Relaxed structures: CdFeCl4

Sheets with different numbers of (100) layers were taken from layered CdFeCl4, stacked as in the bulk. Indices refer to the conventional cell of the ordered crystal (C2/m). On the hexagonal axes of the simpler crystal in which Fe and Cd aren't told apart, (100) is of the type {0001}. Each sheet stands free in vacuum, and its atoms and in-plane lattice relaxed.

A sheet of CdFeCl4 (C2/m), 1 layer, spin-polarized, relaxed in rev-vdW-DF2 (VASP):
6
Lattice="3.6439 0 0 0 6.4933 0 0 0 15.8632" pbc="T T F"
Cl 1.822 1.234 6.493
Cl 0 4.236 6.545
Cd 0 0 7.932
Fe 1.822 3.247 7.932
Cl 0 2.257 9.319
Cl 1.822 5.259 9.37

A sheet of CdFeCl4 (C2/m), 2 layers, spin-polarized, relaxed in rev-vdW-DF2 (VASP):
12
Lattice="3.6452 0 0 0 6.5017 0 0 0 21.6208" pbc="T T F"
Cl 1.823 1.229 6.46
Cl 0 4.242 6.51
Fe 1.823 3.247 7.891
Cd 0 6.499 7.903
Cl 0 2.26 9.276
Cl 1.823 5.258 9.336
Cl 0 0.14 12.285
Cl 1.823 3.138 12.345
Fe 0 2.151 13.73
Cd 1.823 5.4 13.717
Cl 1.823 1.156 15.111
Cl 0 4.169 15.16
